Relaxed structures: PtO2

In PtO2, a fraction x of the O atoms was replaced by S. Every composition used one cell of 9 atoms with 6 of these sites, and the atoms and the lattice relaxed.

PtO2 (P-3m1), relaxed in r2SCAN+D3(BJ) (our DFT code):
{"group": "P-3m1", "cell": {"a": 3.121, "c": 4.087}, "sites": [["O", "2d", "1/3", "2/3", 0.2275], ["Pt", "1a", 0, 0, 0]]}

PtO2 (P-3m1), relaxed in HSE06+D3(BJ) (our DFT code):
{"group": "P-3m1", "cell": {"a": 3.087, "c": 4.104}, "sites": [["O", "2d", "1/3", "2/3", 0.7759], ["Pt", "1a", 0, 0, 0]]}

PtO2 (P-3m1), relaxed in LDA (SIESTA):
{"group": "P-3m1", "cell": {"a": 3.111, "c": 3.871}, "sites": [["O", "2d", "1/3", "2/3", 0.7628], ["Pt", "1a", 0, 0, 0]]}

Pt3SO5 (R3), relaxed in rVV10 (our DFT code):
{"group": "R3", "cell": {"a": 5.629, "c": 13.093}, "sites": [["O", "3a", 0, 0, 0.5984], ["O", "3a", 0, 0, 0.9311], ["O", "9b", 0.0011, 0.6795, 0.4093], ["Pt", "9b", 0.0002, 0.3385, 0.3353], ["S", "3a", 0, 0, 0.2368]]}

Pt3SO5 (R3), relaxed in HSE06+D3(BJ) (our DFT code):
{"group": "R3", "cell": {"a": 5.456, "c": 13.046}, "sites": [["O", "3a", 0, 0, 0.0667], ["O", "3a", 0, 0, 0.3994], ["O", "9b", 0.0134, 0.6679, 0.2594], ["Pt", "9b", 0.0054, 0.3334, 0.9978], ["S", "3a", 0, 0, 0.7623]]}

Pt3S4O2 (R3), relaxed in rVV10 (our DFT code):
{"group": "R3", "cell": {"a": 6.017, "c": 14.302}, "sites": [["O", "3a", 0, 0, 0.0716], ["O", "3a", 0, 0, 0.7394], ["Pt", "9b", 0.0005, 0.6588, 0.3366], ["S", "3a", 0, 0, 0.4265], ["S", "9b", 0.0105, 0.3415, 0.9176]]}

Pt3S4O2 (R3), relaxed in r2SCAN+rVV10 (our DFT code):
{"group": "R3", "cell": {"a": 5.897, "c": 14.357}, "sites": [["O", "3a", 0, 0, 0.2625], ["O", "3a", 0, 0, 0.9303], ["Pt", "9b", 0.0087, 0.6748, 0.9967], ["S", "3a", 0, 0, 0.5744], ["S", "9b", 0.0023, 0.3244, 0.7476]]}

Pt3S4O2 (R3), relaxed in HSE06+D3(BJ) (our DFT code):
{"group": "R3", "cell": {"a": 5.841, "c": 13.811}, "sites": [["O", "3a", 0, 0, 0.2622], ["O", "3a", 0, 0, 0.594], ["Pt", "9b", 0.0093, 0.6754, 0.3294], ["S", "3a", 0, 0, 0.9059], ["S", "9b", 0.0023, 0.3235, 0.0833]]}

Pt3S4O2 (R3), relaxed in LDA (SIESTA) (doubtful: it relaxed to a cell whose proportions differ from the given one's by over 8%):
{"group": "R3", "cell": {"a": 5.885, "c": 13.176}, "sites": [["O", "3a", 0, 0, 0.2561], ["O", "3a", 0, 0, 0.9248], ["Pt", "9b", 0.009, 0.675, 0.9961], ["S", "3a", 0, 0, 0.569], ["S", "9b", 0.0021, 0.3244, 0.754]]}

Pt3S5O (R3), relaxed in rVV10 (our DFT code):
{"group": "R3", "cell": {"a": 6.137, "c": 14.909}, "sites": [["O", "3a", 0, 0, 0.0652], ["Pt", "9b", 0.0091, 0.6673, 0.6682], ["S", "3a", 0, 0, 0.4195], ["S", "3a", 0, 0, 0.7544], ["S", "9b", 0.0029, 0.3439, 0.9188]]}

Pt3S5O (R3), relaxed in HSE06+D3(BJ) (our DFT code):
{"group": "R3", "cell": {"a": 5.97, "c": 14.18}, "sites": [["O", "3a", 0, 0, 0.2678], ["Pt", "9b", 0.0008, 0.6769, 0.3314], ["S", "3a", 0, 0, 0.5769], ["S", "3a", 0, 0, 0.9125], ["S", "9b", 0.0128, 0.3369, 0.7495]]}
